Relaxed structures: Ge5Si3

Hydrostatic pressure was applied to Ge5Si3. The atoms and the lattice relaxed at each pressure.

Ge5Si3 (P3m1), relaxed in PBE (GPAW):
{"group": "P3m1", "cell": {"a": 3.986, "c": 13.094}, "sites": [["Ge", "1a", 0, 0, 0.0996], ["Ge", "1a", 0, 0, 0.5867], ["Ge", "1a", 0, 0, 0.9098], ["Ge", "1c", "2/3", "1/3", 0.6529], ["Ge", "1c", "2/3", "1/3", 0.8439], ["Si", "1a", 0, 0, 0.4014], ["Si", "1b", "1/3", "2/3", 0.1614], ["Si", "1b", "1/3", "2/3", 0.3442]]}

Ge5Si3 (P3m1), at 2 GPa, relaxed in PBE (GPAW):
{"group": "P3m1", "cell": {"a": 3.951, "c": 12.98}, "sites": [["Ge", "1a", 0, 0, 0.0996], ["Ge", "1a", 0, 0, 0.5867], ["Ge", "1a", 0, 0, 0.9098], ["Ge", "1c", "2/3", "1/3", 0.6531], ["Ge", "1c", "2/3", "1/3", 0.8439], ["Si", "1a", 0, 0, 0.4013], ["Si", "1b", "1/3", "2/3", 0.1613], ["Si", "1b", "1/3", "2/3", 0.3443]]}

Ge5Si3 (P3m1), at 4 GPa, relaxed in PBE (GPAW):
{"group": "P3m1", "cell": {"a": 3.919, "c": 12.88}, "sites": [["Ge", "1a", 0, 0, 0.0995], ["Ge", "1a", 0, 0, 0.5867], ["Ge", "1a", 0, 0, 0.9099], ["Ge", "1c", "2/3", "1/3", 0.6532], ["Ge", "1c", "2/3", "1/3", 0.8438], ["Si", "1a", 0, 0, 0.4013], ["Si", "1b", "1/3", "2/3", 0.1613], ["Si", "1b", "1/3", "2/3", 0.3444]]}

Ge5Si3 (P3m1), at 6 GPa, relaxed in PBE (GPAW):
{"group": "P3m1", "cell": {"a": 3.891, "c": 12.789}, "sites": [["Ge", "1a", 0, 0, 0.0994], ["Ge", "1a", 0, 0, 0.5867], ["Ge", "1a", 0, 0, 0.9099], ["Ge", "1c", "2/3", "1/3", 0.6533], ["Ge", "1c", "2/3", "1/3", 0.8437], ["Si", "1a", 0, 0, 0.4013], ["Si", "1b", "1/3", "2/3", 0.1613], ["Si", "1b", "1/3", "2/3", 0.3444]]}
